Relaxed structures: In2PBi

In In2PBi, a fraction x of the In atoms was replaced by Tl. Every composition used one cell of 8 atoms with 4 of these sites, and the atoms and the lattice relaxed.

In2PBi (I-42d), relaxed in B3LYP (our DFT code):
{"group": "I-42d", "cell": {"a": 6.445, "c": 12.695}, "sites": [["Bi", "4a", 0, 0, 0], ["In", "8d", 0.2092, 0.75, 0.625], ["P", "4b", 0, 0, 0.5]]}

TlIn3P2Bi2 (C2), relaxed in PBEsol (our DFT code):
{"group": "C2", "cell": {"a": 13.993, "b": 6.34, "c": 6.356, "beta": 116.85}, "sites": [["Bi", "4c", 0.1276, 0.1287, 0.3719], ["In", "2a", 0, 0.4192, 0], ["In", "4c", 0.2494, 0.372, 0.7948], ["P", "4c", 0.1263, 0.6212, 0.8793], ["Tl", "2b", 0, 0.8371, 0.5]]}

TlIn3P2Bi2 (C2), relaxed in HSE06 (our DFT code):
{"group": "C2", "cell": {"a": 14.052, "b": 6.359, "c": 6.374, "beta": 116.79}, "sites": [["Bi", "4c", 0.1274, 0.1285, 0.3723], ["In", "2a", 0, 0.4177, 0], ["In", "4c", 0.2496, 0.3721, 0.7936], ["P", "4c", 0.1262, 0.6214, 0.879], ["Tl", "2b", 0, 0.8383, 0.5]]}

TlInPBi (Cc), relaxed in PBEsol (our DFT code):
{"group": "Cc", "cell": {"a": 9.039, "b": 9.031, "c": 7.716, "beta": 125.68}, "sites": [["Bi", "4a", 0.1213, 0.1317, 0.499], ["In", "4a", 0.2292, 0.3997, 0.7524], ["P", "4a", 0.1287, 0.378, 0.0009], ["Tl", "4a", 0.2708, 0.1424, 0.2477]]}

TlInPBi (Cc), relaxed in r2SCAN+D3(BJ) (our DFT code):
{"group": "Cc", "cell": {"a": 9.038, "b": 9.029, "c": 7.722, "beta": 125.61}, "sites": [["Bi", "4a", 0.1211, 0.1317, 0.4989], ["In", "4a", 0.2295, 0.3993, 0.7525], ["P", "4a", 0.129, 0.3783, 0.001], ["Tl", "4a", 0.2705, 0.1419, 0.2476]]}

TlInPBi (Cc), relaxed in HSE06 (our DFT code):
{"group": "Cc", "cell": {"a": 9.059, "b": 9.052, "c": 7.746, "beta": 125.56}, "sites": [["Bi", "4a", 0.1215, 0.1305, 0.4993], ["In", "4a", 0.2296, 0.3987, 0.7516], ["P", "4a", 0.1285, 0.3778, 0.0006], ["Tl", "4a", 0.2704, 0.1424, 0.2485]]}

TlInPBi (Cc), relaxed in B3LYP (our DFT code):
{"group": "Cc", "cell": {"a": 9.244, "b": 9.24, "c": 7.897, "beta": 125.5}, "sites": [["Bi", "4a", 0.1208, 0.1312, 0.4995], ["In", "4a", 0.2302, 0.3983, 0.7516], ["P", "4a", 0.1296, 0.379, 0.0006], ["Tl", "4a", 0.2694, 0.1414, 0.2483]]}

TlInPBi (Cc), relaxed in LDA (CP2K):
{"group": "Cc", "cell": {"a": 8.938, "b": 8.936, "c": 7.653, "beta": 125.49}, "sites": [["Bi", "4a", 0.1211, 0.13, 0.4996], ["In", "4a", 0.2297, 0.3976, 0.7511], ["P", "4a", 0.1287, 0.3785, 0.0004], ["Tl", "4a", 0.2705, 0.1433, 0.2489]]}

Tl3InP2Bi2 (C2), relaxed in PBEsol (our DFT code):
{"group": "C2", "cell": {"a": 14.132, "b": 6.437, "c": 6.416, "beta": 116.95}, "sites": [["Bi", "4c", 0.1225, 0.8724, 0.8642], ["In", "2b", 0, 0.5753, 0.5], ["P", "4c", 0.1238, 0.3777, 0.3767], ["Tl", "2a", 0, 0.1655, 0], ["Tl", "4c", 0.2479, 0.6295, 0.2888]]}

Tl3InP2Bi2 (C2), relaxed in r2SCAN+D3(BJ) (our DFT code):
{"group": "C2", "cell": {"a": 14.152, "b": 6.436, "c": 6.418, "beta": 116.88}, "sites": [["Bi", "4c", 0.1227, 0.8722, 0.8648], ["In", "2b", 0, 0.5766, 0.5], ["P", "4c", 0.1236, 0.3779, 0.3769], ["Tl", "2a", 0, 0.1647, 0], ["Tl", "4c", 0.248, 0.6293, 0.2884]]}

Tl3InP2Bi2 (C2), relaxed in HSE06 (our DFT code):
{"group": "C2", "cell": {"a": 14.192, "b": 6.449, "c": 6.431, "beta": 116.82}, "sites": [["Bi", "4c", 0.1227, 0.8722, 0.8666], ["In", "2b", 0, 0.5778, 0.5], ["P", "4c", 0.1239, 0.3778, 0.3767], ["Tl", "2a", 0, 0.1654, 0], ["Tl", "4c", 0.2487, 0.6284, 0.2883]]}

Tl2PBi (I-42d), relaxed in r2SCAN+D3(BJ) (our DFT code):
{"group": "I-42d", "cell": {"a": 6.468, "c": 12.677}, "sites": [["Bi", "4a", 0, 0, 0], ["P", "4b", 0, 0, 0.5], ["Tl", "8d", 0.2078, 0.75, 0.625]]}

Tl2PBi (I-42d), relaxed in HSE06 (our DFT code):
{"group": "I-42d", "cell": {"a": 6.478, "c": 12.718}, "sites": [["Bi", "4a", 0, 0, 0], ["P", "4b", 0, 0, 0.5], ["Tl", "8d", 0.2084, 0.75, 0.625]]}
